Relaxed structures: HfSnGe2O8

In HfSnGe2O8, one O atom in 24 (next to 1 Ge, 1 Hf and 1 Sn) was replaced by N or S. All runs used one cell of 36 atoms, in which the atoms and the lattice relaxed.

HfSnGe2O8 (C2/m), relaxed in HSE06 (our DFT code):
{"group": "C2/m", "cell": {"a": 9.224, "b": 6.083, "c": 4.611, "beta": 90.99}, "sites": [["Ge", "4f", 0.25, 0.25, 0.5], ["Hf", "2a", 0, 0, 0], ["O", "4i", 0.1582, 0.5, 0.6884], ["O", "4i", 0.1587, 0, 0.6793], ["O", "8j", 0.1051, 0.2511, 0.211], ["Sn", "2b", 0, 0.5, 0]]}

HfSnGe2O8 (C2/m), relaxed in SG4 (VASP):
{"group": "C2/m", "cell": {"a": 9.241, "b": 6.098, "c": 4.621, "beta": 90.86}, "sites": [["Ge", "4f", 0.25, 0.25, 0.5], ["Hf", "2a", 0, 0, 0], ["O", "4i", 0.1574, 0.5, 0.6865], ["O", "4i", 0.1583, 0, 0.6818], ["O", "8j", 0.1051, 0.2483, 0.2102], ["Sn", "2b", 0, 0.5, 0]]}

N substituting for O (next to 1 Ge, 1 Hf and 1 Sn) in HfSnGe2O8 (C2/m), 1 in 24, spin-polarized, relaxed in HSE06 (our DFT code):
36
Lattice="-4.5822 -3.041 4.5828 4.6551 -3.0488 4.6504 0.0287 6.1032 4.6255" pbc="T T T"
Ge 2.309 -1.513 2.337
O -1.418 -0.019 3.109
O 1.001 -1.52 3.658
O 0.991 1.537 3.653
Sn 0.046 -3.037 4.604
Hf 0.031 0.009 4.625
Sn 0.036 3.053 4.622
O -0.922 -1.528 5.59
O 3.701 -1.516 5.605
O -0.938 1.534 5.584
O -0.935 4.565 5.578
O 1.522 -3.062 6.045
O -3.103 0.006 6.044
O -3.123 -3.033 6.082
O 1.52 0.016 6.092
O 1.499 3.06 6.08
Ge -2.261 -1.521 6.912
Ge 2.391 -1.52 6.917
Ge -2.254 1.528 6.916
Ge -2.255 4.58 6.91
Ge 2.342 1.518 6.967
O -1.415 -3.035 7.791
O -1.4 -0.008 7.756
O 3.238 0.013 7.812
O -1.397 3.054 7.777
O 3.202 3.06 7.78
O -3.569 1.529 8.247
O 1.041 -4.583 8.255
N 1.056 -1.499 8.251
O 1.012 1.522 8.286
Sn 0.078 -3.041 9.229
Hf -0.007 0.038 9.319
O -0.911 -1.536 10.226
O -0.923 1.594 10.225
O 1.538 -0.012 10.726
Hf 0.105 0.006 13.847

N substituting for O (next to 1 Ge, 1 Hf and 1 Sn) in HfSnGe2O8 (C2/m), 1 in 24, spin-polarized, relaxed in PBEsol (our DFT code):
36
Lattice="-4.5954 -3.0523 4.5964 4.6679 -3.0615 4.6627 0.0271 6.1282 4.6391" pbc="T T T"
Ge 2.318 -1.519 2.34
O -1.421 -0.02 3.125
O 1.002 -1.515 3.671
O 0.988 1.531 3.664
Hf 0.029 0.008 4.639
Sn 0.037 3.065 4.636
O -0.928 -1.523 5.599
O 3.713 -1.522 5.618
O -0.936 1.529 5.601
O -0.94 4.594 5.591
O 1.523 -3.075 6.065
O -3.137 -3.045 6.092
O -3.118 0.006 6.067
O 1.519 0.019 6.102
O 1.498 3.073 6.1
Ge -2.269 -1.529 6.93
Ge 2.391 -1.525 6.943
Ge -2.262 1.534 6.937
Ge -2.262 4.596 6.931
Ge 2.346 1.527 6.987
O -1.417 -3.047 7.809
O -1.407 -0.011 7.79
O 3.249 0.015 7.834
O -1.396 3.066 7.795
O 3.21 3.074 7.811
O 1.043 -4.617 8.277
N 1.059 -1.478 8.272
O 1.012 1.516 8.313
O -3.583 1.551 8.278
Sn 0.092 -3.044 9.241
Hf -0.002 0.028 9.34
Sn 0.072 3.078 9.256
Hf 4.69 3.065 9.296
O -0.923 1.589 10.25
O -0.914 -1.535 10.255
O 1.539 -0.016 10.75

N substituting for O (next to 1 Ge, 1 Hf and 1 Sn) in HfSnGe2O8 (C2/m), 1 in 24, spin-polarized, relaxed in r2SCAN (our DFT code):
36
Lattice="-4.5854 -3.0468 4.5856 4.6597 -3.0545 4.6548 0.0295 6.1145 4.6289" pbc="T T T"
Ge 2.313 -1.516 2.339
O -1.418 -0.02 3.115
O 1.003 -1.519 3.66
O 0.992 1.535 3.655
Sn 0.047 -3.043 4.607
Hf 0.032 0.008 4.628
Sn 0.037 3.058 4.626
O -0.924 -1.527 5.594
O 3.704 -1.52 5.612
O -0.938 1.532 5.59
O -0.937 4.577 5.582
O 1.522 -3.068 6.05
O -3.108 0.006 6.049
O -3.126 -3.039 6.083
O 1.521 0.017 6.092
O 1.499 3.066 6.085
Ge -2.262 -1.525 6.916
Ge 2.392 -1.522 6.925
Ge -2.255 1.53 6.921
Ge -2.255 4.588 6.915
Ge 2.345 1.521 6.973
O -1.413 -3.041 7.796
O -1.4 -0.01 7.767
O 3.245 0.014 7.819
O -1.394 3.059 7.782
O 3.207 3.066 7.791
O 1.044 -4.597 8.26
N 1.059 -1.493 8.256
O -3.57 1.536 8.253
O 1.015 1.52 8.291
Sn 0.083 -3.045 9.234
Hf -0.004 0.034 9.324
O -0.912 -1.536 10.236
O -0.922 1.593 10.233
O 1.541 -0.014 10.73
Hf 0.105 0.007 13.859

S substituting for O (next to 1 Ge, 1 Hf and 1 Sn) in HfSnGe2O8 (C2/m), 1 in 24, relaxed in PBEsol (our DFT code):
36
Lattice="-4.5895 -3.0925 4.665 4.6599 -3.1038 4.7291 0.0243 6.2132 4.7084" pbc="T T T"
Ge 2.289 -1.512 2.41
O -1.349 -0.319 3.138
O 0.937 1.549 3.723
O 1.07 -1.528 3.822
Hf -0.1 0.014 4.622
Sn 0.009 3.106 4.681
O -0.979 4.636 5.616
O 3.722 -1.586 5.676
O -0.914 -1.546 5.72
O -0.901 1.551 5.733
O 1.49 -3.114 6.105
O 1.491 0.076 6.089
O -3.165 -3.086 6.215
O -3.136 -0.03 6.225
O 1.493 3.144 6.203
Ge 2.225 -1.495 6.636
Ge -2.257 1.523 7.048
Ge -2.256 4.572 7.045
Ge -2.283 -1.552 7.056
Ge 2.342 1.592 7.127
O 3.337 0.206 7.847
O -1.431 -3.075 7.935
O -1.4 -0.022 7.921
O -1.394 3.055 7.896
O 3.224 3.157 7.903
O 1.01 -4.69 8.425
O 0.97 1.532 8.451
O -3.511 1.556 8.45
S 1.566 -1.445 8.681
Hf -4.529 3.061 9.335
Sn 0.046 -3.115 9.398
Sn 0.044 3.145 9.353
Hf -0.154 0.109 9.559
O -0.946 -1.549 10.343
O -0.947 1.696 10.432
O 1.458 0.007 11.003

S substituting for O (next to 1 Ge, 1 Hf and 1 Sn) in HfSnGe2O8 (C2/m), 1 in 24, relaxed in SG4 (VASP):
36
Lattice="-4.5845 -3.0911 4.6581 4.6573 -3.1036 4.7236 0.0242 6.2038 4.6969" pbc="T T T"
Ge 2.288 -1.515 2.41
O -1.345 -0.326 3.136
O 0.935 1.54 3.718
O 1.071 -1.524 3.823
Hf -0.099 0.01 4.615
Sn 0.007 3.101 4.67
O -0.977 4.635 5.604
O 3.718 -1.589 5.666
O -0.911 -1.542 5.713
O -0.9 1.543 5.721
O 1.49 -3.112 6.102
O 1.483 0.077 6.073
O -3.163 -3.09 6.203
O -3.134 -0.035 6.216
O 1.487 3.136 6.196
Ge 2.223 -1.487 6.623
Ge -2.278 -1.555 7.047
Ge -2.255 1.517 7.038
Ge -2.257 4.567 7.03
Ge 2.344 1.588 7.114
O 3.337 0.196 7.826
O -1.426 -3.076 7.919
O -1.398 -0.028 7.913
O -1.392 3.049 7.874
O 3.226 3.147 7.891
O 1.008 -4.694 8.414
O 0.976 1.518 8.441
O -3.512 1.557 8.436
S 1.574 -1.453 8.666
Hf -4.528 3.055 9.321
Sn 0.042 3.136 9.335
Sn 0.049 -3.114 9.382
Hf -0.141 0.104 9.537
O -0.942 -1.546 10.324
O -0.945 1.681 10.416
O 1.458 0.002 10.978
